SrGe2Te3 (P-3m1)

SrGe2Te3 was modelled from SrSn2Te3 (P-3m1) by replacing Sn by Ge.

How was it computed?
Structure relaxed by HSE06 in our DFT code. Relaxed separately: r2SCAN (our DFT code), rVV10+SOC (our DFT code) and the machine-learned potential PET-OMat-S.

Computing times, on virtual CPUs of a shared AMD EPYC server
Method | k-points | One run
HSE06 (our DFT code) | 6×6×2 | 52 s on 2 CPUs
r2SCAN (our DFT code) | 6×6×2 | 26 s on 1 CPU
rVV10+SOC (our DFT code) | 6×6×2 | 36 s on 1 CPU
r2SCAN+rVV10 (our DFT code) | 6×6×2 | 19 s on 1 CPU
OFR2 (VASP) | 6×6×2 | not given
HSE12 (our DFT code) | 5×5×2 | 70 s on 1 CPU
PET-OMat-S | n/a | under 1 s on 1 CPU
One run is the wall time to compute the 6-atom cell from scratch, at fixed geometry with those k-points, plus any analysis of its bands, orbitals and charges, which differs between methods. Semilocal runs correct the energies, forces and stresses of HSE12 (our DFT code) for a coarse k-mesh, and a single run's time leaves them out.

What does the calculation predict?
Property | HSE06 | r2SCAN | rVV10+SOC | PET-OMat-S
Band gap (eV) | 1.59 | 1.26 | 0.97 | n/a
Formation energy (eV/atom) | −0.593 | −0.596 | −0.586 | −0.574
Volume per atom (Å³) | 30.16 | 30.42 | 31.62 | 30.88
Bulk modulus (GPa) | 45 | 45 | 41 | 43
Harmonic-mean electron mass (m_e) | 0.207 | 0.220 | 0.150 | n/a
Harmonic-mean hole mass (m_e) | 0.52 | 0.39 | 0.23 | n/a
Shear modulus (GPa) | 32 | 32 | 28 | 26
Debye temperature from elasticity (K) | 252 | 252 | 236 | 230
Highest TO phonon at Γ (cm⁻¹) | n/a | n/a | 151 | 152

What is known of its stability?
At 0 K, PBEsol in the program GPAW finds no imaginary vibration at the zone centre, though rVV10+SOC finds it unstable, with imaginary vibration at the zone centre (down to 52i cm⁻¹).

Where are the atoms?
data_SrGe2Te3
_symmetry_space_group_name_H-M 'P-3m1'
_symmetry_Int_Tables_number 164
_cell_length_a 4.375
_cell_length_b 4.375
_cell_length_c 10.919
_cell_angle_alpha 90
_cell_angle_beta 90
_cell_angle_gamma 120
loop_
_atom_site_label
_atom_site_fract_x
_atom_site_fract_y
_atom_site_fract_z
Sr1 0 0 0
Ge1 0.3333 0.6667 0.347
Te1 0 0 0.5
Te2 0.6667 0.3333 0.1939

Sr has 6 Te at 3.30 Å; Ge has 6 Te at 3.03 Å.